Relaxed structures: IrCu3Al8

The amount of Zn in IrCu3Al8 was varied, by putting it in place of one Al atom (next to 11 Al, 2 Cu and 2 Ir) in cells of 48 and 12 atoms. In each cell the atoms and the lattice relaxed.

IrCu3Al8 (C222), relaxed in PBE (VASP):
{"group": "C222", "cell": {"a": 4.923, "b": 8.547, "c": 8.688}, "sites": [["Al", "4k", 0.25, 0.25, 0.5932], ["Al", "4k", 0.25, 0.25, 0.9079], ["Al", "8l", 0.2431, 0.0905, 0.2489], ["Cu", "2b", 0, 0.5, 0], ["Cu", "2c", 0, 0.5, 0.5], ["Cu", "2d", 0, 0, 0.5], ["Ir", "2a", 0, 0, 0]]}

Zn substituting for Al (next to 11 Al, 2 Cu and 2 Ir) in IrCu3Al8 (C222), 3.12% Zn, relaxed in PBE (VASP) (doubtful: differences from other cells or methods may come from unequal k-meshes, smearings or other settings):
48
Lattice="0 9.8599 0.0339 0 -4.9585 -8.6275 -8.6094 -4.93 -0.017" pbc="T T T"
Cu -8.605 -7.436 -8.626
Cu -4.305 -4.961 -8.624
Cu -4.309 -2.497 -8.617
Cu -4.303 -0.033 -8.606
Cu -4.301 2.432 -8.595
Ir -0.003 4.887 -8.585
Al -6.475 -3.778 -7.832
Al -2.141 -1.219 -7.829
Al -6.459 1.154 -7.811
Al -2.15 3.694 -7.798
Al -7.844 -6.154 -6.489
Al -5.109 -6.178 -6.478
Al -3.508 -3.719 -6.471
Al -0.783 -3.719 -6.471
Al -7.844 -1.284 -6.452
Al -5.109 -1.26 -6.463
Al -3.508 1.211 -6.454
Zn -0.786 1.211 -6.454
Al -6.475 -3.66 -5.109
Al -2.15 -1.272 -5.109
Al -6.459 1.269 -5.096
Al -2.141 3.641 -5.078
Cu -8.607 -4.928 -4.306
Cu -4.309 -4.941 -4.324
Ir -8.604 -2.464 -4.261
Cu -4.305 -2.476 -4.317
Ir -0.003 -2.465 -4.323
Cu -8.605 -0.002 -4.315
Cu -4.301 -0.01 -4.312
Cu -4.303 2.455 -4.301
Al -6.453 -1.273 -3.517
Al -2.148 1.255 -3.505
Al -6.461 3.651 -3.504
Al -2.151 6.19 -3.503
Al -5.087 -3.704 -2.162
Al -3.513 -1.24 -2.157
Al -0.788 -1.24 -2.157
Al -7.81 1.229 -2.168
Al -5.087 1.225 -2.152
Al -7.81 -3.708 -2.146
Al -3.514 3.69 -2.14
Al -0.794 3.69 -2.14
Al -6.453 -1.206 -0.796
Al -2.151 1.19 -0.776
Al -6.461 3.729 -0.776
Al -2.148 6.125 -0.775
Ir -8.604 -0.015 -0.053
Cu -8.607 2.449 -0.007

Zn substituting for Al (next to 11 Al, 2 Cu and 2 Ir) in IrCu3Al8 (C222), 12.5% Zn, relaxed in PBE (VASP):
12
Lattice="0 4.9258 0.0528 0 2.5075 4.3297 8.6246 0 0" pbc="T T T"
Ir 0.008 0 0
Cu 4.315 0 0
Cu 0.011 2.463 0.026
Cu 4.313 2.463 0.026
Al 2.139 1.185 0.803
Al 6.487 3.728 0.823
Al 5.097 1.254 2.165
Zn 7.819 1.254 2.165
Al 0.785 3.717 2.191
Al 3.521 3.717 2.191
Al 6.487 3.705 3.56
Al 2.139 6.248 3.579

Zn substituting for Al (next to 11 Al, 2 Cu and 2 Ir) in IrCu3Al8 (C222), 12.5% Zn, relaxed in r2SCAN (VASP):
12
Lattice="0 4.8596 0.0612 0 2.4816 4.2892 8.5489 0 0" pbc="T T T"
Ir 0.004 0 0
Cu 4.278 0 0
Cu 0.009 2.43 0.031
Cu 4.271 2.43 0.031
Al 2.125 1.174 0.786
Al 6.422 3.669 0.811
Al 5.054 1.241 2.145
Zn 7.748 1.241 2.145
Al 0.78 3.671 2.175
Al 3.506 3.671 2.175
Al 6.422 3.672 3.539
Al 2.125 6.168 3.564
